Computed properties of TiWRuIr (P4mm)

TiWRuIr was built from TiWRuCu (P4mm; itself made from TiCu by substitution) by replacing Cu by Ir.

The geometry is from r2SCAN (our DFT code, 500 eV cutoff) under symmetry constraints. Values from PBEsol (our DFT code) follow a separate relaxation.

Computing times, on virtual CPUs of a shared Intel Xeon (Granite Rapids) server
Method | k-points | One run
r2SCAN (our DFT code) | 12×12×7 | 2.7 min on 1 CPU
r2SCAN (VASP) | 12×12×7 | not given
PBEsol (our DFT code) | 12×12×7 | 55 s on 1 CPU
r2SCAN+SOC (our DFT code) | 12×12×7 | 3 min on 4 CPUs
One run is the wall time to compute the 4-atom cell from scratch, at fixed geometry with those k-points, plus any analysis of its bands, orbitals and charges, which differs between methods.

The plasma energy is the unscreened one, from the bands' slopes on the Fermi surface, which was sampled on a fine grid of its own, and not on the k-mesh. It is not the plasmon's energy, which is shifted by transitions between bands. Among metals that have been measured, Drude fits to optical data mostly come within 10% of such values for simple and noble metals. They are up to about 40% lower for transition metals and their compounds, and lower still for strongly correlated ones. The mean over directions is a root mean square, and can be far from the value in any one direction: here the values in the basal plane and along c differ by a factor of up to 2.1. Spin-orbit coupling can matter with Ir and W: in tests on metals with 5d elements, it lowered the plasma energy by 5% typically and 17% at most. The product ρλ of resistivity and mean free path follows from the Fermi surface alone, which was sampled on a fine grid of its own, and not on the k-mesh. It assumes one mean free path λ for all electrons, and gives neither ρ nor λ by itself. The smaller it is, the less resistivity a thin film's or wire's surfaces add. As a guide to real films it is rough: among metals that have been measured, fits to resistivity against thickness match it for some, and are larger for most, at times tenfold. The mean over directions is a harmonic one, and can be far from the value in any one direction: here the values in the basal plane and along c differ by a factor of up to 3.9. Spin-orbit coupling can matter with Ir and W: in tests on W and Pt, it raised ρλ by 10 to 25%.

{"space_group": "P4mm (No. 99)", "abc_angstrom": [3.042, 3.042, 6.505], "angles": [90, 90, 90], "sites": [["Ti", "1b", 0.5, 0.5, 0.6334], ["Ir", "1a", 0, 0, 0.848], ["Ru", "1b", 0.5, 0.5, 0.1501], ["W", "1a", 0, 0, 0.3685]]}

Method | Formation energy (eV/atom) | Volume per atom (Å³) | Drude plasma energy (mean over directions), in eV | Resistivity times mean free path, ρλ (mean over directions), in 10⁻¹⁶ Ω m²
r2SCAN | −0.226 | 15.05 | 4.43 | 9.9
PBEsol | −0.183 | 14.79 | 4.42 | 9.7

It has no band gap in r2SCAN.

At 0 K, PBEsol finds an imaginary vibration in a supercell of 72 atoms, which may only come from too few k-points.